Relaxed structures: WCrSi4C6

Biaxial strain was applied to WCrSi4C6 in the (0001) plane. Positive strain is tensile. The atoms and the rest of the lattice relaxed, so that the only stress is the imposed one.

WCrSi4C6 (P3m1), spin-polarized, relaxed in PBEsol (GPAW):
{"group": "P3m1", "cell": {"a": 3.09, "c": 15.804}, "sites": [["C", "1a", 0, 0, 0.2221], ["C", "1a", 0, 0, 0.5394], ["C", "1b", "1/3", "2/3", 0.3809], ["C", "1b", "1/3", "2/3", 0.8691], ["C", "1c", "2/3", "1/3", 0.0293], ["C", "1c", "2/3", "1/3", 0.7094], ["Cr", "1a", 0, 0, 0.6653], ["Si", "1a", 0, 0, 0.3437], ["Si", "1b", "1/3", "2/3", 0.5036], ["Si", "1b", "1/3", "2/3", 0.9907], ["Si", "1c", "2/3", "1/3", 0.8305], ["W", "1c", "2/3", "1/3", 0.1623]]}

WCrSi4C6 (P3m1), +0.8% biaxial strain in the (0001) plane, spin-polarized, relaxed in PBEsol (GPAW):
{"group": "P3m1", "cell": {"a": 3.115, "c": 15.747}, "sites": [["C", "1a", 0, 0, 0.2216], ["C", "1a", 0, 0, 0.5393], ["C", "1b", "1/3", "2/3", 0.3807], ["C", "1b", "1/3", "2/3", 0.869], ["C", "1c", "2/3", "1/3", 0.0293], ["C", "1c", "2/3", "1/3", 0.7089], ["Cr", "1a", 0, 0, 0.6658], ["Si", "1a", 0, 0, 0.3437], ["Si", "1b", "1/3", "2/3", 0.5039], ["Si", "1b", "1/3", "2/3", 0.991], ["Si", "1c", "2/3", "1/3", 0.8304], ["W", "1c", "2/3", "1/3", 0.1627]]}

WCrSi4C6 (P3m1), +0.8% biaxial strain in the (0001) plane, spin-polarized, relaxed in r2SCAN (VASP):
{"group": "P3m1", "cell": {"a": 3.122, "c": 15.79}, "sites": [["C", "1a", 0, 0, 0.2217], ["C", "1a", 0, 0, 0.5376], ["C", "1b", "1/3", "2/3", 0.3798], ["C", "1b", "1/3", "2/3", 0.8696], ["C", "1c", "2/3", "1/3", 0.0289], ["C", "1c", "2/3", "1/3", 0.7109], ["Cr", "1a", 0, 0, 0.6659], ["Si", "1a", 0, 0, 0.3435], ["Si", "1b", "1/3", "2/3", 0.5028], ["Si", "1b", "1/3", "2/3", 0.9911], ["Si", "1c", "2/3", "1/3", 0.8313], ["W", "1c", "2/3", "1/3", 0.1631]]}

WCrSi4C6 (P3m1), +1.6% biaxial strain in the (0001) plane, spin-polarized, relaxed in PBEsol (GPAW):
{"group": "P3m1", "cell": {"a": 3.14, "c": 15.691}, "sites": [["C", "1a", 0, 0, 0.221], ["C", "1a", 0, 0, 0.5393], ["C", "1b", "1/3", "2/3", 0.3805], ["C", "1b", "1/3", "2/3", 0.8688], ["C", "1c", "2/3", "1/3", 0.0293], ["C", "1c", "2/3", "1/3", 0.7084], ["Cr", "1a", 0, 0, 0.6662], ["Si", "1a", 0, 0, 0.3438], ["Si", "1b", "1/3", "2/3", 0.5042], ["Si", "1b", "1/3", "2/3", 0.9912], ["Si", "1c", "2/3", "1/3", 0.8303], ["W", "1c", "2/3", "1/3", 0.163]]}

WCrSi4C6 (P3m1), +1.6% biaxial strain in the (0001) plane, spin-polarized, relaxed in r2SCAN (VASP):
{"group": "P3m1", "cell": {"a": 3.147, "c": 15.741}, "sites": [["C", "1a", 0, 0, 0.2211], ["C", "1a", 0, 0, 0.5376], ["C", "1b", "1/3", "2/3", 0.3796], ["C", "1b", "1/3", "2/3", 0.8696], ["C", "1c", "2/3", "1/3", 0.029], ["C", "1c", "2/3", "1/3", 0.7105], ["Cr", "1a", 0, 0, 0.6663], ["Si", "1a", 0, 0, 0.3435], ["Si", "1b", "1/3", "2/3", 0.5031], ["Si", "1b", "1/3", "2/3", 0.9913], ["Si", "1c", "2/3", "1/3", 0.8312], ["W", "1c", "2/3", "1/3", 0.1634]]}

WCrSi4C6 (P3m1), +2.4% biaxial strain in the (0001) plane, spin-polarized, relaxed in PBEsol (GPAW):
{"group": "P3m1", "cell": {"a": 3.164, "c": 15.636}, "sites": [["C", "1a", 0, 0, 0.2205], ["C", "1a", 0, 0, 0.5393], ["C", "1b", "1/3", "2/3", 0.3804], ["C", "1b", "1/3", "2/3", 0.8687], ["C", "1c", "2/3", "1/3", 0.0294], ["C", "1c", "2/3", "1/3", 0.7079], ["Cr", "1a", 0, 0, 0.6666], ["Si", "1a", 0, 0, 0.3438], ["Si", "1b", "1/3", "2/3", 0.5045], ["Si", "1b", "1/3", "2/3", 0.9915], ["Si", "1c", "2/3", "1/3", 0.8303], ["W", "1c", "2/3", "1/3", 0.1634]]}

WCrSi4C6 (P3m1), +2.4% biaxial strain in the (0001) plane, spin-polarized, relaxed in r2SCAN (VASP):
{"group": "P3m1", "cell": {"a": 3.172, "c": 15.691}, "sites": [["C", "1a", 0, 0, 0.2205], ["C", "1a", 0, 0, 0.5376], ["C", "1b", "1/3", "2/3", 0.3795], ["C", "1b", "1/3", "2/3", 0.8695], ["C", "1c", "2/3", "1/3", 0.0292], ["C", "1c", "2/3", "1/3", 0.7101], ["Cr", "1a", 0, 0, 0.6667], ["Si", "1a", 0, 0, 0.3435], ["Si", "1b", "1/3", "2/3", 0.5033], ["Si", "1b", "1/3", "2/3", 0.9915], ["Si", "1c", "2/3", "1/3", 0.831], ["W", "1c", "2/3", "1/3", 0.1637]]}

WCrSi4C6 (P3m1), +2.4% biaxial strain in the (0001) plane, other dimensions held, spin-polarized, relaxed in PBEsol (GPAW):
{"group": "P3m1", "cell": {"a": 3.164, "c": 15.804}, "sites": [["C", "1a", 0, 0, 0.2205], ["C", "1a", 0, 0, 0.5392], ["C", "1b", "1/3", "2/3", 0.3803], ["C", "1b", "1/3", "2/3", 0.869], ["C", "1c", "2/3", "1/3", 0.0298], ["C", "1c", "2/3", "1/3", 0.7085], ["Cr", "1a", 0, 0, 0.6663], ["Si", "1a", 0, 0, 0.3434], ["Si", "1b", "1/3", "2/3", 0.504], ["Si", "1b", "1/3", "2/3", 0.9915], ["Si", "1c", "2/3", "1/3", 0.8305], ["W", "1c", "2/3", "1/3", 0.1632]]}

WCrSi4C6 (P3m1), +2.4% biaxial strain in the (0001) plane, other dimensions held, spin-polarized, relaxed in r2SCAN (VASP):
{"group": "P3m1", "cell": {"a": 3.172, "c": 15.841}, "sites": [["C", "1a", 0, 0, 0.2205], ["C", "1a", 0, 0, 0.5375], ["C", "1b", "1/3", "2/3", 0.3793], ["C", "1b", "1/3", "2/3", 0.8698], ["C", "1c", "2/3", "1/3", 0.0294], ["C", "1c", "2/3", "1/3", 0.7106], ["Cr", "1a", 0, 0, 0.6666], ["Si", "1a", 0, 0, 0.3432], ["Si", "1b", "1/3", "2/3", 0.503], ["Si", "1b", "1/3", "2/3", 0.9915], ["Si", "1c", "2/3", "1/3", 0.8312], ["W", "1c", "2/3", "1/3", 0.1636]]}
